Relaxed structures: AlP

In AlP, one P atom in 18 was replaced by Si or Se. All runs used one cell of 36 atoms, in which the atoms and the lattice relaxed.

AlP (P63mc), relaxed in PBE+D3(BJ) (GPAW):
{"group": "P6_3mc", "cell": {"a": 3.851, "c": 6.327}, "sites": [["Al", "2b", "1/3", "2/3", 0.5002], ["P", "2b", "1/3", "2/3", 0.8748]]}

Si substituting for P in AlP (P63mc), 1 in 18, spin-polarized, relaxed in r2SCAN (VASP):
{"group": "R3m", "cell": {"a": 11.59, "c": 19.173}, "sites": [["Al", "3a", 0, 0, 0.2226], ["Al", "3a", 0, 0, 0.5552], ["Al", "3a", 0, 0, 0.8862], ["Al", "9b", 0.2204, 0.4408, 0.7252], ["Al", "9b", 0.2221, 0.4442, 0.3882], ["Al", "9b", 0.2222, 0.4443, 0.0559], ["Al", "18c", 0.0015, 0.3338, 0.5559], ["P", "3a", 0, 0, 0.3473], ["P", "3a", 0, 0, 0.6796], ["P", "9b", 0.2215, 0.4429, 0.8489], ["P", "9b", 0.2217, 0.4434, 0.5117], ["P", "9b", 0.222, 0.444, 0.1804], ["P", "18c", 0, 0.3333, 0.3468], ["Si", "3a", 0, 0, 0.0117]]}

Si substituting for P in AlP (P63mc), 1 in 18, spin-polarized, relaxed in PBE+D3(BJ) (GPAW) (doubtful):
{"group": "R3m", "cell": {"a": 11.551, "c": 19.121}, "sites": [["Al", "3a", 0, 0, 0.2226], ["Al", "3a", 0, 0, 0.5551], ["Al", "3a", 0, 0, 0.8866], ["Al", "9b", 0.2209, 0.4417, 0.7253], ["Al", "9b", 0.2221, 0.4441, 0.3882], ["Al", "9b", 0.2221, 0.4442, 0.0559], ["Al", "18c", 0.0016, 0.3338, 0.556], ["P", "3a", 0, 0, 0.3471], ["P", "3a", 0, 0, 0.6794], ["P", "9b", 0.2214, 0.4429, 0.8489], ["P", "9b", 0.2218, 0.4436, 0.5115], ["P", "9b", 0.222, 0.4439, 0.1803], ["P", "18c", 0.0002, 0.3334, 0.6801], ["Si", "3a", 0, 0, 0.0119]]}

Se substituting for P in AlP (P63mc), 1 in 18, relaxed in r2SCAN (VASP):
{"group": "R3m", "cell": {"a": 11.643, "c": 18.957}, "sites": [["Al", "3a", 0, 0, 0.2221], ["Al", "3a", 0, 0, 0.5556], ["Al", "3a", 0, 0, 0.8811], ["Al", "9b", 0.2153, 0.4305, 0.7241], ["Al", "9b", 0.2212, 0.1106, 0.3893], ["Al", "9b", 0.2222, 0.1111, 0.7217], ["Al", "18c", 0.0007, 0.3336, 0.2218], ["P", "3a", 0, 0, 0.3474], ["P", "3a", 0, 0, 0.6812], ["P", "9b", 0.2214, 0.4429, 0.514], ["P", "9b", 0.2218, 0.1109, 0.5144], ["P", "9b", 0.2222, 0.4443, 0.8479], ["P", "18c", 0.0002, 0.332, 0.3472], ["Se", "3a", 0, 0, 0.0142]]}

Se substituting for P in AlP (P63mc), 1 in 18, relaxed in PBE+D3(BJ) (GPAW):
{"group": "R3m", "cell": {"a": 11.611, "c": 18.895}, "sites": [["Al", "3a", 0, 0, 0.2221], ["Al", "3a", 0, 0, 0.5558], ["Al", "3a", 0, 0, 0.8807], ["Al", "9b", 0.2153, 0.4306, 0.7241], ["Al", "9b", 0.2211, 0.1106, 0.3894], ["Al", "9b", 0.2222, 0.4444, 0.3884], ["Al", "18c", 0.0008, 0.3335, 0.2218], ["P", "3a", 0, 0, 0.3474], ["P", "3a", 0, 0, 0.6813], ["P", "9b", 0.2213, 0.4425, 0.514], ["P", "9b", 0.2217, 0.1109, 0.5144], ["P", "9b", 0.2222, 0.4444, 0.848], ["P", "18c", 0.0002, 0.3318, 0.3472], ["Se", "3a", 0, 0, 0.014]]}
